Monoclinic CuGaI2Br2 from first principles

This crystal was modelled from CuGaBr4 (C2/m; itself made from CdCl2 by substitution) by replacing 50% of the Br by I in an ordered pattern.

VASP relaxed the cell in PBE+D3(BJ), with PBE PAW potentials (Cu, Ga_d, Br, I), a 500 eV cutoff, Gaussian smearing of 0.1 eV.

Computing times, on virtual CPUs of a shared server
Method | k-points | One run
PBE+D3(BJ) (VASP) | 10×10×5 | 3.6 min on 6 CPUs
r2SCAN+D3(BJ) (VASP) | 10×10×5 | 9.4 min on 16 CPUs
One run is the wall time to compute the 6-atom cell from scratch, at fixed geometry with those k-points, plus any analysis of its bands, orbitals and charges, which differs between methods.

A machine-learned potential finds that this structure, once disturbed, distorts and gains at least 44 meV per atom. The density of states is a broadened average over interpolated bands, and can be 20% or more from the value at the Fermi level itself. The formation energy's elemental references include the Br2 molecule and the I2 molecule.

Formation energy (eV/atom): PBE+D3(BJ) gives −0.629
Volume per atom (Å³): PBE+D3(BJ) gives 27.65
Density of states within 0.4 eV of E_F (states/eV per atom): PBE+D3(BJ) gives 0.37

It has no band gap in PBE+D3(BJ), and the states at the Fermi level are mainly Cu d, I p and Ga s.

{"space_group": "C2/m (No. 12)", "abc_angstrom": [12.924, 3.886, 6.714], "angles": [90, 100.26, 90], "sites": [["Cu", "2a", 0, 0, 0], ["Ga", "2d", 0, 0.5, 0.5], ["Br", "4i", 0.118, 0, 0.3803], ["I", "4i", 0.3758, 0, 0.1319]]}